Computed properties of Ca4Cu3AgCo2O4S4 (C222)

Ca4Cu3AgCo2O4S4 was modelled from Sr2Cu2CoO2S2 (I4/mmm) by replacing Sr by Ca, then replacing 25% of the Cu by Ag in an ordered pattern.

Method
We optimised the atoms and lattice with plane-wave PBEsol in VASP, keeping the symmetry. For comparison we relaxed it with the machine-learned potential MACE-MPA-0.

Computing times, on virtual CPUs of a shared Intel Xeon server
Method | k-points | One run
PBEsol (VASP) | 6×6×6 | 5.6 min on 16 CPUs
MACE-MPA-0 | n/a | under 1 s on 1 CPU
One run is the wall time to compute the 18-atom cell from scratch, at fixed geometry with those k-points, plus any analysis of its bands, orbitals and charges, which differs between methods.

In a related crystal, the spin moment per atom still moved on a denser k-mesh. The formation energy's elemental references include the S8 molecule. The spins were started parallel, and another order may lie lower.

Structure
The crystal is orthorhombic (C222). Its primitive cell in POSCAR format:
Ca4Cu3AgCo2O4S4
1.0
-3.7675 3.7675 0
-3.7674 -3.7674 0
1.8837 1.8837 8.9358
O S Co Ag Cu Ca
4 4 2 1 3 4
Direct
0.75 0.2508 0.0016
0.25 0.7491 0.9983
0.25 0.2509 0.0017
0.75 0.7492 0.9984
0.0131 0.1491 0.3249
0.4869 0.6758 0.3249
0.4869 0.3242 0.6751
0.0131 0.8509 0.6751
0.0005 0 0
0.4995 0.5 0
0.75 0.5 0.5
0.25 0 0.5
0.75 0 0.5
0.25 0.5 0.5
0.9991 0.4128 0.8239
0.5009 0.9111 0.8239
0.5009 0.0889 0.1761
0.9991 0.5872 0.1761

Stability
At 0 K, MACE-MPA-0 finds no imaginary vibration in a supercell of 72 atoms. Its PBEsol energy of mixing from Ca2Cu2CoO2S2 and Ca2Ag2CoO2S2 in the I4/mmm structure is +16 meV/atom.

Properties
Property | PBEsol | MACE-MPA-0
Formation energy (eV/atom) | −1.380 | n/a
Spin moment per atom (μB) | 0.19 | n/a
Volume per atom (Å³) | 14.09 | 14.95
Bulk modulus (GPa) | n/a | 81

It has no band gap in PBEsol, and the states at the Fermi level are mainly Co d. PBEsol+DMFT in the program w2dynamics has no result, as its Monte Carlo chains stayed in different states.